Relaxed structures: Mg2Zr4CN

One point defect at a time was put into Mg2Zr4CN: N-on-C antisite; N vacancy; Mg interstitial. The perfect cell has 32 atoms. Its lattice was held, and the atoms relaxed.

A neutral N-on-C antisite in Mg2Zr4CN (P-3m1), 32-atom cell, relaxed in r2SCAN:
{"group": "P-3m1", "cell": {"a": 6.637, "c": 15.641}, "sites": [["C", "3e", 0, 0.5, 0], ["Mg", "2d", "1/3", "2/3", 0.7482], ["Mg", "6i", 0.166, 0.332, 0.2526], ["N", "1a", 0, 0, 0], ["N", "1b", 0, 0, 0.5], ["N", "3f", 0, 0.5, 0.5], ["Zr", "2d", "1/3", "2/3", 0.0803], ["Zr", "2d", "1/3", "2/3", 0.4225], ["Zr", "6i", 0.1659, 0.3318, 0.921], ["Zr", "6i", 0.1666, 0.3333, 0.5772]]}

A neutral N-on-C antisite in Mg2Zr4CN (P-3m1), 32-atom cell, relaxed in PBEsol:
{"group": "P-3m1", "cell": {"a": 6.585, "c": 15.5}, "sites": [["C", "3e", 0, 0.5, 0], ["Mg", "2d", "1/3", "2/3", 0.7482], ["Mg", "6i", 0.166, 0.3321, 0.2527], ["N", "1a", 0, 0, 0], ["N", "1b", 0, 0, 0.5], ["N", "3f", 0, 0.5, 0.5], ["Zr", "2d", "1/3", "2/3", 0.0803], ["Zr", "2d", "1/3", "2/3", 0.4228], ["Zr", "6i", 0.1658, 0.3315, 0.921], ["Zr", "6i", 0.1667, 0.3334, 0.5769]]}

A neutral N vacancy in Mg2Zr4CN (P-3m1), 32-atom cell, relaxed in r2SCAN:
{"group": "P-3m1", "cell": {"a": 6.637, "c": 15.641}, "sites": [["C", "1a", 0, 0, 0], ["C", "3e", 0, 0.5, 0], ["Mg", "2d", "1/3", "2/3", 0.7461], ["Mg", "6i", 0.1682, 0.3364, 0.2533], ["N", "3f", 0, 0.5, 0.5], ["Zr", "2d", "1/3", "2/3", 0.0795], ["Zr", "2d", "1/3", "2/3", 0.4232], ["Zr", "6i", 0.1665, 0.333, 0.9201], ["Zr", "6i", 0.1724, 0.3449, 0.5779]]}

A neutral N vacancy in Mg2Zr4CN (P-3m1), 32-atom cell, relaxed in PBEsol:
{"group": "P-3m1", "cell": {"a": 6.585, "c": 15.5}, "sites": [["C", "1a", 0, 0, 0], ["C", "3e", 0, 0.5, 0], ["Mg", "2d", "1/3", "2/3", 0.7462], ["Mg", "6i", 0.168, 0.336, 0.2533], ["N", "3f", 0, 0.5, 0.5], ["Zr", "2d", "1/3", "2/3", 0.0797], ["Zr", "2d", "1/3", "2/3", 0.4233], ["Zr", "6i", 0.1665, 0.3329, 0.9201], ["Zr", "6i", 0.1721, 0.3443, 0.5778]]}

A neutral Mg interstitial in Mg2Zr4CN (P-3m1), 32-atom cell, relaxed in r2SCAN:
{"group": "P3", "cell": {"a": 6.637, "c": 15.641}, "sites": [["C", "1a", 0, 0, 0.9912], ["C", "3d", 0.0009, 0.4986, 0.992], ["Mg", "1a", 0, 0, 0.7414], ["Mg", "1b", "1/3", "2/3", 0.7403], ["Mg", "1c", "2/3", "1/3", 0.2458], ["Mg", "3d", 0.1659, 0.3334, 0.246], ["Mg", "3d", 0.431, 0.1041, 0.7389], ["N", "1a", 0, 0, 0.4936], ["N", "3d", 0.002, 0.4983, 0.4928], ["Zr", "1b", "1/3", "2/3", 0.0711], ["Zr", "1b", "1/3", "2/3", 0.4163], ["Zr", "1c", "2/3", "1/3", 0.5672], ["Zr", "1c", "2/3", "1/3", 0.9142], ["Zr", "3d", 0.1615, 0.828, 0.5723], ["Zr", "3d", 0.1626, 0.829, 0.9105], ["Zr", "3d", 0.3317, 0.1659, 0.416], ["Zr", "3d", 0.3318, 0.166, 0.0712]]}

A neutral Mg interstitial in Mg2Zr4CN (P-3m1), 32-atom cell, relaxed in PBEsol:
{"group": "P3", "cell": {"a": 6.585, "c": 15.5}, "sites": [["C", "1a", 0, 0, 0.991], ["C", "3d", 0.0011, 0.4986, 0.992], ["Mg", "1a", 0, 0, 0.7411], ["Mg", "1b", "1/3", "2/3", 0.7403], ["Mg", "1c", "2/3", "1/3", 0.246], ["Mg", "3d", 0.1657, 0.3333, 0.2462], ["Mg", "3d", 0.4315, 0.1031, 0.739], ["N", "1a", 0, 0, 0.4937], ["N", "3d", 0.002, 0.4982, 0.4927], ["Zr", "1b", "1/3", "2/3", 0.0715], ["Zr", "1b", "1/3", "2/3", 0.4162], ["Zr", "1c", "2/3", "1/3", 0.5668], ["Zr", "1c", "2/3", "1/3", 0.9143], ["Zr", "3d", 0.1618, 0.8281, 0.5717], ["Zr", "3d", 0.1628, 0.8289, 0.9106], ["Zr", "3d", 0.3317, 0.1662, 0.4161], ["Zr", "3d", 0.3317, 0.1662, 0.0714]]}
